Relaxed structures: Sc3RuAl3Sn2

In Sc3RuAl3Sn2, every Sc atom was replaced by Ti, Y or Zr. Each began in the structure of Sc3RuAl3Sn2, and the atoms and the lattice relaxed within its symmetry.

Sc3RuAl3Sn2 (P-62m), relaxed in rev-vdW-DF2 (VASP):
{"group": "P-62m", "cell": {"a": 6.966, "c": 4.169}, "sites": [["Al", "3g", 0, 0.7758, 0.5], ["Ru", "1a", 0, 0, 0], ["Sc", "3f", 0, 0.3955, 0], ["Sn", "2d", "1/3", "2/3", 0.5]]}

Ti3RuAl3Sn2 (P-62m), relaxed in PBEsol (our DFT code):
{"group": "P-62m", "cell": {"a": 6.837, "c": 3.898}, "sites": [["Al", "3g", 0, 0.7669, 0.5], ["Ru", "1a", 0, 0, 0], ["Sn", "2d", "1/3", "2/3", 0.5], ["Ti", "3f", 0, 0.3779, 0]]}

Ti3RuAl3Sn2 (P-62m), relaxed in rev-vdW-DF2 (VASP):
{"group": "P-62m", "cell": {"a": 6.875, "c": 3.92}, "sites": [["Al", "3g", 0, 0.7668, 0.5], ["Ru", "1a", 0, 0, 0], ["Sn", "2d", "1/3", "2/3", 0.5], ["Ti", "3f", 0, 0.3772, 0]]}

Y3RuAl3Sn2 (P-62m), relaxed in rev-vdW-DF2 (VASP):
{"group": "P-62m", "cell": {"a": 7.197, "c": 4.35}, "sites": [["Al", "3g", 0, 0.782, 0.5], ["Ru", "1a", 0, 0, 0], ["Sn", "2d", "1/3", "2/3", 0.5], ["Y", "3f", 0, 0.3986, 0]]}

Zr3RuAl3Sn2 (P-62m), relaxed in PBEsol (our DFT code):
{"group": "P-62m", "cell": {"a": 6.965, "c": 4.086}, "sites": [["Al", "3g", 0, 0.7728, 0.5], ["Ru", "1a", 0, 0, 0], ["Sn", "2d", "1/3", "2/3", 0.5], ["Zr", "3f", 0, 0.387, 0]]}

Zr3RuAl3Sn2 (P-62m), relaxed in rev-vdW-DF2 (VASP):
{"group": "P-62m", "cell": {"a": 7.007, "c": 4.109}, "sites": [["Al", "3g", 0, 0.7728, 0.5], ["Ru", "1a", 0, 0, 0], ["Sn", "2d", "1/3", "2/3", 0.5], ["Zr", "3f", 0, 0.3861, 0]]}

Y3RuAl3Sn2 (P-62m), held on the lattice of Sc3RuAl3Sn2, relaxed in r2SCAN (our DFT code):
{"group": "P-62m", "cell": {"a": 6.973, "c": 4.186}, "sites": [["Al", "3g", 0, 0.7795, 0.5], ["Ru", "1a", 0, 0, 0], ["Sn", "2d", "1/3", "2/3", 0.5], ["Y", "3f", 0, 0.4049, 0]]}

Y3RuAl3Sn2 (P-62m), held on the lattice of Sc3RuAl3Sn2, relaxed in PBEsol (our DFT code):
{"group": "P-62m", "cell": {"a": 6.924, "c": 4.15}, "sites": [["Al", "3g", 0, 0.7776, 0.5], ["Ru", "1a", 0, 0, 0], ["Sn", "2d", "1/3", "2/3", 0.5], ["Y", "3f", 0, 0.4048, 0]]}

Y3RuAl3Sn2 (P-62m), held on the lattice of Sc3RuAl3Sn2, relaxed in rev-vdW-DF2 (VASP):
{"group": "P-62m", "cell": {"a": 6.965, "c": 4.169}, "sites": [["Al", "3g", 0, 0.7778, 0.5], ["Ru", "1a", 0, 0, 0], ["Sn", "2d", "1/3", "2/3", 0.5], ["Y", "3f", 0, 0.4045, 0]]}
